Relaxed structures: CdSiCl6

In a sheet of CdSiCl6, every Si atom was replaced by Ge or Sn. Each began in the structure of CdSiCl6, and the atoms and the in-plane lattice relaxed within its symmetry.

A sheet of CdSiCl6, relaxed in PBE (GPAW):
8
Lattice="6.3988 0 0 -3.1994 5.5415 0 0 0 15.6495" pbc="T T F"
Cl 0.925 2.135 6.506
Cl -1.813 3.673 6.506
Cl 0.888 5.276 6.506
Cd 3.199 1.847 7.835
Si 0 3.694 7.835
Cl -0.925 2.135 9.164
Cl 1.813 3.673 9.164
Cl -0.888 5.276 9.164

A sheet of CdGeCl6, relaxed in PBE (GPAW):
8
Lattice="6.4667 0 0 -3.2334 5.6003 0 0 0 15.7531" pbc="T T F"
Cl 0.98 2.117 6.499
Cl -1.89 3.693 6.499
Cl 0.91 5.39 6.499
Cd 3.233 1.867 7.877
Ge 0 3.734 7.877
Cl -0.98 2.117 9.255
Cl 1.89 3.693 9.255
Cl -0.91 5.39 9.255

A sheet of CdSnCl6, relaxed in PBE (GPAW):
8
Lattice="6.6146 0 0 -3.3073 5.7284 0 0 0 15.8725" pbc="T T F"
Cl 1.082 2.119 6.491
Cl -2.013 3.731 6.491
Cl 0.931 5.606 6.491
Cd 3.307 1.909 7.936
Sn 0 3.819 7.936
Cl -1.082 2.119 9.382
Cl 2.013 3.731 9.382
Cl -0.931 5.606 9.382

A sheet of CdGeCl6, held on the lattice of CdSiCl6, relaxed in PBE (GPAW):
8
Lattice="6.3989 0 0 -3.1994 5.5416 0 0 0 15.6495" pbc="T T F"
Cl 0.962 2.076 6.451
Cl -1.883 3.671 6.451
Cl 0.921 5.336 6.451
Cd 3.199 1.847 7.835
Ge 0 3.694 7.835
Cl -0.962 2.076 9.218
Cl 1.883 3.671 9.218
Cl -0.921 5.336 9.218
